Crystal record: MnZnF4 (Cmmm)

The starting structure is that of MnF2 (P4_2/mnm), with half of the Mn replaced by Zn in one ordered arrangement.

PBE: plane-wave DFT (VASP), gave the structure

Computing times, on virtual CPUs of a shared server
Method | k-points | One run
PBE (VASP) | 8×8×11 | 2.7 min on 6 CPUs
One run is the wall time to compute the 6-atom cell from scratch, at fixed geometry with those k-points, plus any analysis of its bands, orbitals and charges, which differs between methods.

The formation energy's elemental references include antiferromagnetic fcc Mn. Bulk MnZnF4 was computed with parallel spins. At its relaxed geometry under PBE, the lower of two antiparallel starts ends within 15 meV per magnetic atom, so the true order is left open.

The crystal is orthorhombic (Cmmm). Its primitive cell in extended XYZ format, in Å:
6
Lattice="3.4594 3.4359 0 -3.4594 3.4359 0 0 0 3.2561" pbc="T T T"
F 0 4.819 0
F 2.136 3.436 1.628
F 0 2.053 0
F -2.136 3.436 1.628
Mn 0 3.436 1.628
Zn 0 0 0

Mn has 6 F at 2.14 Å; Zn has 6 F at 2.05 to 2.10 Å.

Property | PBE
Band gap (eV) | 1.22
Formation energy (eV/atom) | −2.331
Spin moment per atom (μB) | 0.83
Volume per atom (Å³) | 12.90

In PBE the valence edge is mainly Mn d and F p; the conduction edge is mainly Zn s and Mn s.